Relaxed structures: BaAg2Bi2

In BaAg2Bi2, one Ag atom in 12 (6-fold site) was replaced by Zn, In or Pb. All runs used one cell of 30 atoms, in which the atoms and the lattice relaxed.

BaAg2Bi2 (P-1), relaxed in r2SCAN:
{"group": "P-1", "cell": {"a": 4.897, "b": 4.957, "c": 12.124, "alpha": 89.45, "beta": 89.96, "gamma": 89.93}, "sites": [["Ag", "2i", 0.249, 0.7945, 0.9997], ["Ag", "2i", 0.2499, 0.2497, 0.3621], ["Ba", "2i", 0.2499, 0.2395, 0.761], ["Bi", "2i", 0.2503, 0.748, 0.499], ["Bi", "2i", 0.2508, 0.2828, 0.1307]]}

BaAg2Bi2 (P-1), relaxed in PBEsol:
{"group": "P-1", "cell": {"a": 4.831, "b": 4.954, "c": 11.782, "alpha": 91.02, "beta": 90.03, "gamma": 90.07}, "sites": [["Ag", "2i", 0.2496, 0.1813, 0.9996], ["Ag", "2i", 0.25, 0.749, 0.3619], ["Ba", "2i", 0.2498, 0.7663, 0.76], ["Bi", "2i", 0.2499, 0.2524, 0.4984], ["Bi", "2i", 0.2507, 0.693, 0.1264]]}

Zn substituting for Ag (6-fold site) in BaAg2Bi2 (P-1), 1 in 12, relaxed in r2SCAN:
30
Lattice="-4.9682 4.8957 -0.019 -4.9636 -9.7868 -0.0194 4.7721 -0.0013 12.08" pbc="T T T"
Ag -5.933 -1.24 -0.011
Ag -0.94 -1.203 0.018
Bi -6.442 -3.747 1.521
Bi -1.494 1.295 1.54
Bi -1.498 -3.665 1.569
Ba -3.803 -6.131 2.869
Ba -3.837 -1.212 2.858
Ba -3.876 3.675 2.916
Ag -6.243 -3.715 4.328
Ag -1.308 -3.657 4.368
Ag -1.306 1.255 4.351
Bi -3.792 -8.568 5.992
Bi -1.329 -6.133 6.001
Bi -3.798 -3.67 6.017
Bi -1.367 -1.202 6.039
Bi -3.81 1.23 6.01
Bi -1.328 3.664 6.068
Ag -3.791 -6.131 7.679
Ag -3.876 -1.211 7.706
Ag 1.102 -1.216 7.693
Ba -1.3 -8.592 9.136
Ba -1.329 -3.631 9.152
Ba -1.34 1.213 9.192
Bi -3.615 -6.141 10.485
Bi -3.758 -1.22 10.526
Bi 1.31 -1.199 10.49
Zn -1.238 -6.121 12.042
Ag -4.197 -3.719 12.038
Ag 0.78 -3.614 12.048
Ag 0.733 1.22 12.062

Zn substituting for Ag (6-fold site) in BaAg2Bi2 (P-1), 1 in 12, relaxed in PBEsol:
30
Lattice="-4.9252 4.8278 -0.0087 -4.911 -9.6412 -0.01 4.7041 -0.0036 11.8568" pbc="T T T"
Ag -5.836 -1.218 0.002
Ag -0.89 -1.182 0.02
Bi -6.443 -3.666 1.493
Bi -1.537 -3.61 1.503
Bi -1.528 1.27 1.497
Ba -3.794 -6.032 2.846
Ba -3.826 -1.195 2.82
Ba -3.864 3.624 2.877
Ag -6.206 -3.648 4.266
Ag -1.312 -3.604 4.274
Ag -1.31 1.23 4.275
Bi -3.767 -8.441 5.898
Bi -1.33 -6.036 5.903
Bi -3.773 -3.615 5.911
Bi -1.355 -1.189 5.937
Bi -3.791 1.219 5.903
Bi -1.335 3.612 5.967
Ag -3.77 -6.034 7.562
Ag -3.84 -1.191 7.565
Ag 1.09 -1.201 7.575
Ba -1.292 -8.462 8.972
Ba -1.313 -3.586 8.974
Ba -1.321 1.2 9.025
Bi -3.559 -6.041 10.337
Bi -3.662 -1.206 10.348
Bi 1.324 -1.197 10.346
Zn -1.165 -6.019 11.829
Ag -4.227 -3.634 11.829
Ag 0.681 -3.61 11.831
Ag 0.674 1.206 11.847

Zn substituting for Ag (6-fold site) in BaAg2Bi2 (P-1), 1 in 12, relaxed in HSE06:
30
Lattice="-4.9415 4.8881 -0.0306 -4.9352 -9.7699 -0.0278 4.7709 -0.0043 12.2259" pbc="T T T"
Ag -8.838 -3.695 -0.052
Ag -5.989 -1.241 -0.034
Ag -1.02 -1.202 0.003
Ag -3.939 1.215 -0.018
Bi -6.342 -3.741 1.544
Bi -1.425 -3.662 1.604
Bi -1.425 1.291 1.571
Ba -3.753 -6.12 2.88
Ba -3.792 -1.212 2.858
Ba -3.831 3.669 2.912
Ag -6.206 -3.711 4.356
Ag -1.295 -3.652 4.405
Ag -1.292 1.258 4.387
Bi -3.764 -8.554 6.057
Bi -1.307 -6.124 6.068
Bi -3.771 -3.667 6.078
Bi -1.341 -1.2 6.1
Bi -3.782 1.227 6.066
Bi -1.304 3.659 6.135
Ag -3.75 -6.122 7.776
Ag -3.837 -1.211 7.786
Ag 1.113 -1.219 7.792
Ba -1.297 -8.582 9.263
Ba -1.32 -3.627 9.274
Ba -1.33 1.213 9.313
Bi -3.628 -6.127 10.587
Bi -3.773 -1.216 10.607
Bi 1.257 -1.204 10.592
Zn -1.264 -6.114 12.179
Ag 0.887 -3.616 12.197

In substituting for Ag (6-fold site) in BaAg2Bi2 (P-1), 1 in 12, relaxed in r2SCAN:
30
Lattice="-4.9903 4.9461 -0.0131 -4.9718 -9.8734 -0.0144 4.7748 -0.005 12.093" pbc="T T T"
In -6.051 -6.154 -0.004
Ag -0.948 -1.261 0.032
Ag -5.881 -1.205 0.001
Bi -6.493 -3.654 1.589
Bi -1.518 -3.702 1.586
Bi -1.515 1.212 1.592
Ba -3.857 -1.237 2.923
Ba -3.799 -6.15 3.01
Ba -3.887 3.701 2.987
Ag -6.236 -3.769 4.393
Ag -1.278 -3.678 4.388
Ag -1.282 1.283 4.398
Bi -3.779 -8.655 6.007
Bi -1.339 -6.182 5.993
Bi -3.78 -3.682 6.033
Bi -1.397 -1.207 6.044
Bi -3.808 1.251 6.025
Bi -1.374 3.691 6.096
Ag -3.809 -6.178 7.614
Ag -3.933 -1.209 7.699
Ag 1.057 -1.228 7.689
Ba -1.334 -8.676 9.066
Ba -1.328 -3.656 9.077
Ba -1.365 1.223 9.152
Bi -3.731 -6.2 10.424
Bi -3.698 -1.243 10.512
Bi 1.326 -1.215 10.485
Ag -4.235 -3.775 12.047
Ag 0.76 -3.641 12.052
Ag 0.703 1.214 12.071

In substituting for Ag (6-fold site) in BaAg2Bi2 (P-1), 1 in 12, relaxed in PBEsol:
30
Lattice="-4.9423 4.8731 -0.0057 -4.9161 -9.7198 -0.0096 4.7111 -0.0053 11.8944" pbc="T T T"
In -5.94 -6.053 0.012
Ag -5.785 -1.183 -0.001
Ag -0.898 -1.242 0.031
Bi -1.543 -3.651 1.525
Bi -6.482 -3.553 1.557
Bi -1.543 1.162 1.555
Ba -3.847 -1.223 2.884
Ba -3.86 3.646 2.928
Ba -3.793 -6.045 2.98
Ag -6.206 -3.691 4.323
Ag -1.296 -3.62 4.3
Ag -1.299 1.25 4.325
Bi -3.76 -8.523 5.915
Bi -1.321 -6.078 5.908
Bi -3.765 -3.62 5.936
Bi -3.795 1.235 5.926
Bi -1.368 -1.195 5.956
Bi -1.364 3.639 5.998
Ag -3.772 -6.078 7.501
Ag -3.869 -1.188 7.584
Ag 1.068 -1.213 7.586
Ba -1.314 -8.533 8.93
Ba -1.302 -3.608 8.936
Ba -1.334 1.207 9.001
Bi -3.683 -6.092 10.275
Bi -3.599 -1.223 10.362
Bi 1.346 -1.206 10.355
Ag -4.241 -3.687 11.859
Ag 0.685 -3.626 11.864
Ag 0.672 1.213 11.877

In substituting for Ag (6-fold site) in BaAg2Bi2 (P-1), 1 in 12, relaxed in HSE06:
30
Lattice="-4.9614 4.9359 -0.0196 -4.9556 -9.8657 -0.0191 4.7653 -0.0024 12.2048" pbc="T T T"
In -6.061 -6.162 -0.016
Ag -1.019 -1.265 0.018
Ag -5.924 -1.214 -0.016
Bi -6.412 -3.679 1.598
Bi -1.465 -3.706 1.615
Bi -1.462 1.215 1.612
Ba -3.814 -1.239 2.934
Ba -3.757 -6.153 3.011
Ba -3.848 3.691 3.001
Ag -6.201 -3.779 4.407
Ag -1.269 -3.678 4.419
Ag -1.272 1.287 4.423
Bi -1.338 -6.183 6.041
Bi -3.76 -8.645 6.055
Bi -3.757 -3.69 6.084
Bi -1.392 -1.208 6.094
Bi -3.781 1.245 6.074
Bi -1.354 3.688 6.151
Ag -3.782 -6.179 7.71
Ag -3.918 -1.216 7.765
Ag 1.057 -1.224 7.764
Ba -1.347 -8.672 9.158
Ba -1.334 -3.651 9.167
Ba -1.366 1.228 9.239
Bi -3.737 -6.185 10.523
Bi -3.715 -1.235 10.582
Bi 1.277 -1.207 10.563
Ag -4.141 -3.751 12.159
Ag 0.842 -3.63 12.168
Ag 0.773 1.217 12.187

In substituting for Ag (6-fold site) in BaAg2Bi2 (P-1), 1 in 12, relaxed in HISS:
30
Lattice="-4.9469 4.9303 -0.0235 -4.9433 -9.8568 -0.0215 4.7604 -0.0029 12.1981" pbc="T T T"
In -6.056 -6.162 -0.022
Ag -1.041 -1.264 0.016
Ag -5.933 -1.218 -0.018
Bi -6.371 -3.698 1.594
Bi -1.441 -3.704 1.63
Bi -1.441 1.226 1.614
Ba -3.795 -1.237 2.928
Ba -3.733 -6.153 3.003
Ba -3.835 3.686 2.997
Ag -6.178 -3.786 4.399
Ag -1.263 -3.674 4.424
Ag -1.264 1.292 4.42
Bi -3.746 -8.636 6.049
Bi -1.332 -6.183 6.029
Bi -3.745 -3.692 6.08
Bi -1.388 -1.204 6.085
Bi -3.766 1.243 6.069
Bi -1.34 3.683 6.146
Ag -3.76 -6.177 7.709
Ag -3.91 -1.218 7.75
Ag 1.056 -1.221 7.749
Ba -1.341 -8.669 9.15
Ba -1.33 -3.643 9.159
Ba -1.362 1.228 9.231
Bi -3.724 -6.179 10.516
Bi 1.257 -1.203 10.541
Bi -3.727 -1.229 10.561
Ag -4.104 -3.744 12.148
Ag 0.878 -3.614 12.161
Ag 0.787 1.209 12.177

Pb substituting for Ag (6-fold site) in BaAg2Bi2 (P-1), 1 in 12, relaxed in r2SCAN:
30
Lattice="-4.9785 4.9585 -0.0288 -4.9959 -9.9353 -0.0072 4.794 -0.0116 12.1771" pbc="T T T"
Pb -6.169 -6.223 -0.002
Ag -8.893 -3.754 -0.033
Ag -1.074 -1.424 0.035
Ag -3.941 1.289 -0.017
Bi -1.446 -3.804 1.628
Bi -6.43 -3.541 1.644
Bi -1.418 1.013 1.631
Ba -3.835 -1.283 2.949
Ba -3.858 -6.176 3.009
Ba -3.849 3.675 2.975
Ag -6.313 -3.726 4.445
Ag -1.298 -3.73 4.434
Ag -1.311 1.225 4.432
Bi -1.344 -6.198 6.093
Bi -3.816 -3.707 6.052
Bi -1.357 -1.255 6.088
Bi -3.813 1.21 6.066
Bi 1.155 1.215 6.076
Bi -1.371 3.711 6.053
Ag -3.879 -6.205 7.62
Ag -3.865 -1.26 7.749
Ag 1.118 -1.265 7.727
Ba -1.378 -8.684 9.146
Ba -1.31 -3.695 9.168
Ba -1.334 1.211 9.187
Bi -3.962 -6.19 10.423
Bi 1.309 -1.201 10.529
Bi -3.606 -1.235 10.555
Ag -1.067 -1.216 12.132
Ag 0.852 -3.654 12.15

Pb substituting for Ag (6-fold site) in BaAg2Bi2 (P-1), 1 in 12, relaxed in PBEsol:
30
Lattice="-4.9332 4.8872 -0.0153 -4.9532 -9.7953 -0.0026 4.7266 -0.0037 11.9375" pbc="T T T"
Pb -6.087 -6.127 0.018
Ag -8.883 -3.73 -0.015
Ag -0.979 -1.371 0.046
Bi -1.485 -3.743 1.553
Bi -6.444 -3.445 1.59
Bi -1.464 0.988 1.597
Ba -3.831 -1.273 2.898
Ba -3.827 3.63 2.926
Ba -3.864 -6.072 2.965
Ag -1.306 -3.676 4.333
Ag -6.278 -3.669 4.356
Ag -1.321 1.202 4.362
Bi -3.8 -3.642 5.936
Bi -1.372 3.664 5.946
Bi -1.341 -6.106 5.976
Bi -1.352 -1.243 5.984
Bi -3.798 1.195 5.962
Bi 1.131 1.2 5.956
Ag -3.855 -6.11 7.461
Ag -3.833 -1.237 7.629
Ag 1.105 -1.242 7.594
Ba -1.369 -8.553 8.972
Ba -1.298 -3.646 9.003
Ba -1.32 1.189 9.019
Bi -3.913 -6.108 10.222
Bi -3.543 -1.229 10.409
Bi 1.348 -1.191 10.364
Ag 0.755 -3.624 11.921
Ag -1.023 -1.176 11.888
Ag 0.802 1.266 11.922

Pb substituting for Ag (6-fold site) in BaAg2Bi2 (P-1), 1 in 12, relaxed in HSE06:
30
Lattice="-4.9568 4.9427 -0.0385 -4.9652 -9.8949 -0.0211 4.7966 -0.0109 12.3344" pbc="T T T"
Ag -8.781 -3.728 -0.05
Pb -6.165 -6.194 -0.028
Ag -1.164 -1.392 0.018
Ag -3.848 1.28 -0.018
Bi -1.37 -3.772 1.661
Bi -6.335 -3.546 1.659
Bi -1.353 1.038 1.669
Ba -3.796 -6.152 3.013
Ba -3.791 -1.268 2.954
Ba -3.815 3.666 2.998
Ag -6.277 -3.707 4.465
Ag -1.289 -3.715 4.472
Ag -1.303 1.222 4.474
Bi -3.793 -3.7 6.113
Bi -3.791 1.215 6.13
Bi -1.34 3.702 6.129
Bi -1.321 -6.177 6.16
Bi -1.326 -1.247 6.157
Bi 1.155 1.216 6.155
Ag -3.835 -6.177 7.746
Ag -3.824 -1.256 7.825
Ag 1.139 -1.255 7.838
Ba -1.368 -8.659 9.267
Ba -1.297 -3.681 9.284
Ba -1.327 1.214 9.312
Bi -3.956 -6.165 10.551
Bi -3.617 -1.236 10.633
Bi 1.251 -1.202 10.647
Ag 0.96 -3.657 12.304
Ag -1.137 -1.206 12.271

Pb substituting for Ag (6-fold site) in BaAg2Bi2 (P-1), 1 in 12, relaxed in HISS:
30
Lattice="-4.9512 4.9361 -0.041 -4.9482 -9.8703 -0.0211 4.7916 -0.0165 12.3299" pbc="T T T"
Ag -8.745 -3.7 -0.052
Pb -6.15 -6.18 -0.029
Ag -1.191 -1.393 0.013
Ag -3.841 1.27 -0.017
Bi -1.352 -3.766 1.673
Bi -6.303 -3.552 1.66
Bi -1.339 1.044 1.669
Ba -3.777 -6.142 3.017
Ba -3.778 -1.261 2.958
Ba -3.808 3.661 2.998
Ag -6.259 -3.701 4.46
Ag -1.284 -3.706 4.475
Ag -1.297 1.225 4.468
Bi -3.783 -3.697 6.112
Bi -3.784 1.216 6.122
Bi -1.329 3.694 6.13
Bi -1.312 -6.166 6.155
Bi -1.319 -1.24 6.151
Bi 1.155 1.215 6.153
Ag -3.813 -6.165 7.759
Ag -3.814 -1.251 7.81
Ag 1.142 -1.254 7.828
Ba -1.357 -8.643 9.261
Ba -1.293 -3.673 9.27
Ba -1.326 1.216 9.302
Bi -3.94 -6.149 10.558
Bi -3.627 -1.226 10.611
Bi 1.229 -1.2 10.629
Ag 0.992 -3.641 12.297
Ag -1.158 -1.21 12.268
